Computed properties of AgTl (P4/mmm)

AgTl was modelled from AgCd (P4/mmm; itself made from Ag by substitution) by replacing Cd by Tl.

We optimised the atoms and lattice with plane-wave LDA in our DFT code, keeping the symmetry. For comparison we relaxed it with the machine-learned potential PET-OMat-S, r2SCAN (our DFT code) and RPBE (GPAW).

Computing times, on virtual CPUs of a shared Intel Xeon (Granite Rapids) server
Method | k-points | One run
LDA (our DFT code) | 13×13×10 | 22 s on 1 CPU
RPBE (GPAW) | 13×13×10 | not given
r2SCAN (our DFT code) | 13×13×10 | 40 s on 1 CPU
PET-OMat-S | n/a | under 1 s on 1 CPU
One run is the wall time to compute the 2-atom cell from scratch, at fixed geometry with those k-points, plus any analysis of its bands, orbitals and charges, which differs between methods.

A machine-learned potential finds that this structure, once disturbed, distorts and gains at least 38 meV per atom. The density of states is a broadened average over interpolated bands, and can be 20% or more from the value at the Fermi level itself. The Fermi velocity is from interpolated bands, which at times puts it 10 to 20% too low.

Property | LDA | PET-OMat-S | r2SCAN | RPBE
Formation energy (eV/atom) | 0.163 | 0.141 | 0.161 | 0.137
Volume per atom (Å³) | 20.69 | 23.80 | 22.85 | 25.25
Bulk modulus (GPa) | 70 | 34 | 48 | n/a
Density of states at E_F (states/eV per atom) | 0.34 | n/a | 0.34 | 0.36
Shear modulus (GPa) | 4 | 4 | 2 | n/a
Debye temperature from elasticity (K) | 71 | 75 | 47 | n/a
Highest phonon at Γ (cm⁻¹) | 107 | 90 | 86 | n/a
Mean Fermi velocity (10⁵ m/s) | 11.7 | n/a | 12.1 | 10.6

It has no band gap in LDA.

At 0 K, LDA finds no imaginary vibration at the zone centre, though PET-OMat-S finds it unstable, with imaginary vibration in a supercell of 64 atoms (down to 32i cm⁻¹). In LDA it is unstable against its elements.

The crystal is tetragonal (P4/mmm). Its primitive cell in extended XYZ format, in Å:
2
Lattice="3.281 0 0 0 3.281 0 0 0 3.8433" pbc="T T T"
Ag 1.64 1.64 1.922
Tl 0 0 0